Relaxed structures: InSe

Sheets with different numbers of (0001) layers were taken from layered InSe, stacked as in the bulk. Each sheet stands free in vacuum, and its atoms and in-plane lattice relaxed.

A sheet of InSe (R3m), 3 layers, relaxed in r2SCAN+D3(BJ) (VASP):
12
Lattice="4.0203 0 0 -2.0101 3.4817 0 0 0 34.9698" pbc="T T F"
Se 0 0 6.363
In 2.01 1.161 7.633
In 2.01 1.161 10.421
Se 0 0 11.688
Se 2.01 1.161 14.824
In 0 2.321 16.09
In 0 2.321 18.877
Se 2.01 1.161 20.144
Se 0 2.321 23.282
In 0 0 24.549
In 0 0 27.337
Se 0 2.321 28.606
